Trigonal Mg2Zn4SSe5 from first principles

The starting structure is that of ZnSe (P6_3mc), with 1/6 of the Se replaced by S and 1/3 of the Zn replaced by Mg in one ordered arrangement.

PBE: plane-wave DFT (our DFT code), gave the structure
HSE06@PBE: hybrid DFT (GPAW), at the PBE geometry
MACE-MPA-0+D3(BJ): machine-learned potential, relaxed for itself

Computing times, on virtual CPUs of a shared Intel Xeon (Granite Rapids) server
Method | k-points | One run
PBE (our DFT code) | 7×7×1 | 1.9 min on 1 CPU
mBJ (VASP) | 7×7×1 | not given
HSE06@PBE (GPAW) | 4×4×1 | not given
MACE-MPA-0+D3(BJ) | n/a | under 1 s on 1 CPU
One run is the wall time to compute the 12-atom cell from scratch, at fixed geometry with those k-points, plus any analysis of its bands, orbitals and charges, which differs between methods.

The formation energy's elemental references include the S8 molecule.

The crystal is trigonal (P3m1). Its primitive cell in POSCAR format:
Mg2Zn4SSe5
1.0
-2.0357 3.526 0
-2.0357 -3.526 0
0 0 20.1174
Mg S Zn Se
2 1 4 5
Direct
0.3333 0.6667 0.6638
0.6667 0.3333 0.8409
0.3333 0.6667 0.1297
0.3333 0.6667 0.0124
0.6667 0.3333 0.1636
0.3333 0.6667 0.3283
0.6667 0.3333 0.493
0.6667 0.3333 0.2874
0.3333 0.6667 0.452
0.6667 0.3333 0.6162
0.3333 0.6667 0.7926
0.6667 0.3333 0.9703

Band gap (eV): PBE gives 1.48, HSE06@PBE gives 2.45
Formation energy (eV/atom): PBE gives −0.888, MACE-MPA-0+D3(BJ) gives −0.883
Volume per atom (Å³): PBE gives 24.07, MACE-MPA-0+D3(BJ) gives 23.36
Mean static permittivity: PBE gives 9.4
Bulk modulus (GPa): PBE gives 53, MACE-MPA-0+D3(BJ) gives 60
Harmonic-mean electron mass (m_e): PBE gives 0.140

In PBE the gap is direct; the valence edge is mainly Se p; the conduction edge is mainly Zn s and Se s. mBJ in the program VASP disagrees on the harmonic-mean electron mass, giving 0.242 m_e.

At 0 K, PBE finds no imaginary vibration at the zone centre.